Relaxed structures: CsNaS

In CsNaS, every S atom was replaced by Se or Te. Each began in the structure of CsNaS, and the atoms and the lattice relaxed within its symmetry.

CsNaS (P-6m2), relaxed in AM05 (ABINIT):
{"group": "P-6m2", "cell": {"a": 4.72, "c": 5.1}, "sites": [["Cs", "1e", "2/3", "1/3", 0], ["Na", "1b", 0, 0, 0.5], ["S", "1d", "1/3", "2/3", 0.5]]}

CsNaS (P-6m2), relaxed in vdW-DF3-opt1 (Quantum ESPRESSO):
{"group": "P-6m2", "cell": {"a": 4.658, "c": 4.966}, "sites": [["Cs", "1e", "2/3", "1/3", 0], ["Na", "1b", 0, 0, 0.5], ["S", "1d", "1/3", "2/3", 0.5]]}

CsNaS (P-6m2), relaxed in SCAN (GPAW):
{"group": "P-6m2", "cell": {"a": 4.686, "c": 5.081}, "sites": [["Cs", "1e", "2/3", "1/3", 0], ["Na", "1b", 0, 0, 0.5], ["S", "1d", "1/3", "2/3", 0.5]]}

CsNaSe (P-6m2), relaxed in PBEsol (Quantum ESPRESSO):
{"group": "P-6m2", "cell": {"a": 4.854, "c": 5.096}, "sites": [["Cs", "1e", "2/3", "1/3", 0], ["Na", "1b", 0, 0, 0.5], ["Se", "1d", "1/3", "2/3", 0.5]]}

CsNaSe (P-6m2), relaxed in AM05 (ABINIT):
{"group": "P-6m2", "cell": {"a": 4.912, "c": 5.238}, "sites": [["Cs", "1e", "2/3", "1/3", 0], ["Na", "1b", 0, 0, 0.5], ["Se", "1d", "1/3", "2/3", 0.5]]}

CsNaSe (P-6m2), relaxed in vdW-DF3-opt1 (Quantum ESPRESSO):
{"group": "P-6m2", "cell": {"a": 4.851, "c": 5.087}, "sites": [["Cs", "1e", "2/3", "1/3", 0], ["Na", "1b", 0, 0, 0.5], ["Se", "1d", "1/3", "2/3", 0.5]]}

CsNaSe (P-6m2), relaxed in SCAN (GPAW):
{"group": "P-6m2", "cell": {"a": 4.88, "c": 5.209}, "sites": [["Cs", "1e", "2/3", "1/3", 0], ["Na", "1b", 0, 0, 0.5], ["Se", "1d", "1/3", "2/3", 0.5]]}

CsNaTe (P-6m2), relaxed in AM05 (ABINIT):
{"group": "P-6m2", "cell": {"a": 5.257, "c": 5.46}, "sites": [["Cs", "1e", "2/3", "1/3", 0], ["Na", "1b", 0, 0, 0.5], ["Te", "1d", "1/3", "2/3", 0.5]]}

CsNaTe (P-6m2), relaxed in vdW-DF3-opt1 (Quantum ESPRESSO):
{"group": "P-6m2", "cell": {"a": 5.194, "c": 5.284}, "sites": [["Cs", "1e", "2/3", "1/3", 0], ["Na", "1b", 0, 0, 0.5], ["Te", "1d", "1/3", "2/3", 0.5]]}

CsNaTe (P-6m2), relaxed in SCAN (GPAW):
{"group": "P-6m2", "cell": {"a": 5.231, "c": 5.435}, "sites": [["Cs", "1e", "2/3", "1/3", 0], ["Na", "1b", 0, 0, 0.5], ["Te", "1d", "1/3", "2/3", 0.5]]}

CsNaSe (P-6m2), held on the lattice of CsNaS, relaxed in HSE06 (VASP):
{"group": "P-6m2", "cell": {"a": 4.703, "c": 5.11}, "sites": [["Cs", "1e", "2/3", "1/3", 0], ["Na", "1b", 0, 0, 0.5], ["Se", "1d", "1/3", "2/3", 0.5]]}

CsNaSe (P-6m2), held on the lattice of CsNaS, relaxed in AM05 (ABINIT):
{"group": "P-6m2", "cell": {"a": 4.72, "c": 5.1}, "sites": [["Cs", "1e", "2/3", "1/3", 0], ["Na", "1b", 0, 0, 0.5], ["Se", "1d", "1/3", "2/3", 0.5]]}

CsNaSe (P-6m2), held on the lattice of CsNaS, relaxed in vdW-DF3-opt1 (Quantum ESPRESSO):
{"group": "P-6m2", "cell": {"a": 4.658, "c": 4.966}, "sites": [["Cs", "1e", "2/3", "1/3", 0], ["Na", "1b", 0, 0, 0.5], ["Se", "1d", "1/3", "2/3", 0.5]]}

CsNaSe (P-6m2), held on the lattice of CsNaS, relaxed in SCAN (GPAW):
{"group": "P-6m2", "cell": {"a": 4.686, "c": 5.081}, "sites": [["Cs", "1e", "2/3", "1/3", 0], ["Na", "1b", 0, 0, 0.5], ["Se", "1d", "1/3", "2/3", 0.5]]}
